Relaxed structures: In3Al3AsSb5

One point defect at a time was put into In3Al3AsSb5: Sb-on-In antisite (site 3 of 3); Sb vacancy (site 1 of 5). The perfect cell has 24 atoms. Its lattice was held, and the atoms relaxed.

A neutral Sb-on-In antisite (site 3 of 3) in In3Al3AsSb5 (Pmm2), 24-atom cell, relaxed in r2SCAN:
24
Lattice="4.436 -4.4511 0 4.436 4.4511 0 4.436 0 18.8292" pbc="T T T"
Sb 4.4 -2.226 1.346
Sb 4.472 2.226 1.346
In 6.654 -2.226 3.002
In 6.654 2.226 3.088
Sb 2.218 0.025 4.743
Sb 6.654 -0.025 4.743
Al 4.436 0 6.228
Al 8.872 0 6.228
Sb 4.417 -2.226 7.71
Sb 4.456 2.226 7.71
In 6.654 -2.226 9.382
In 6.654 2.226 9.44
Sb 6.654 -0.02 11.113
Sb 11.09 0.02 11.113
Al 4.436 0 12.598
Al 8.872 0 12.598
Sb 8.932 -2.226 14.074
Sb 8.813 2.226 14.074
Sb 6.654 -2.226 15.934
In 6.654 2.226 15.895
As 11.09 -0.141 17.496
As 6.654 0.141 17.496
Al 4.436 0 18.711
Al 8.872 0 18.711

A neutral Sb-on-In antisite (site 3 of 3) in In3Al3AsSb5 (Pmm2), 24-atom cell, relaxed in PBEsol:
24
Lattice="4.4227 -4.4363 0 4.4227 4.4363 0 4.4227 0 18.71" pbc="T T T"
Sb 4.391 -2.218 1.325
Sb 4.455 2.218 1.325
In 6.634 -2.218 2.977
In 6.634 2.218 3.059
Sb 2.211 0.025 4.706
Sb 6.634 -0.025 4.706
Al 4.423 0 6.189
Al 8.845 0 6.189
Sb 4.405 -2.218 7.668
Sb 4.441 2.218 7.668
In 6.634 -2.218 9.332
In 6.634 2.218 9.385
Sb 6.634 -0.017 11.054
Sb 11.057 0.017 11.054
Al 4.423 0 12.532
Al 8.845 0 12.532
Sb 8.912 -2.218 14.005
Sb 8.779 2.218 14.005
Sb 6.634 -2.218 15.838
In 6.634 2.218 15.799
As 11.057 -0.127 17.365
As 6.634 0.127 17.365
Al 4.423 0 18.575
Al 8.845 0 18.575

A neutral Sb vacancy (site 1 of 5) in In3Al3AsSb5 (Pmm2), 24-atom cell, relaxed in r2SCAN:
23
Lattice="4.436 -4.4511 0 4.436 4.4511 0 4.436 0 18.8292" pbc="T T T"
Al 4.421 0.502 0.598
Sb 4.421 -2.032 1.49
In 2.564 1.847 2.714
In 6.277 1.847 2.714
Sb 2.15 -0.333 4.535
Sb 6.692 -0.333 4.535
Al 4.421 -0.272 6.043
Al 8.857 -0.129 6.126
Sb 4.421 2.037 7.586
Sb 4.421 -2.38 7.702
In 6.679 -2.289 9.406
In 6.599 2.162 9.406
Sb 6.644 -0.036 11.183
Sb 11.07 -0.036 11.183
Al 4.421 0.035 12.722
Al 8.857 0.057 12.735
Sb 8.857 -2.16 14.268
Sb 8.857 2.308 14.303
In 6.654 -2.036 16.053
In 6.624 2.415 16.053
As 6.726 0.2 17.643
As 10.988 0.2 17.643
Al 8.857 -3.744 18.366

A neutral Sb vacancy (site 1 of 5) in In3Al3AsSb5 (Pmm2), 24-atom cell, relaxed in PBEsol:
23
Lattice="4.4227 -4.4363 0 4.4227 4.4363 0 4.4227 0 18.71" pbc="T T T"
Al 4.408 0.504 0.571
Sb 4.408 -2.009 1.518
In 2.6 1.842 2.673
In 6.215 1.842 2.673
Sb 2.143 -0.334 4.477
Sb 6.672 -0.334 4.477
Al 4.408 -0.269 5.983
Al 8.83 -0.103 6.07
Sb 4.408 2.04 7.511
Sb 4.408 -2.359 7.657
In 6.67 -2.283 9.341
In 6.568 2.153 9.341
Sb 6.626 -0.04 11.11
Sb 11.034 -0.04 11.11
Al 4.408 0.031 12.647
Al 8.83 0.064 12.667
Sb 8.83 -2.158 14.19
Sb 8.83 2.302 14.237
In 6.64 -2.048 15.977
In 6.597 2.389 15.977
As 6.722 0.182 17.558
As 10.939 0.182 17.558
Al 8.83 -3.715 18.261
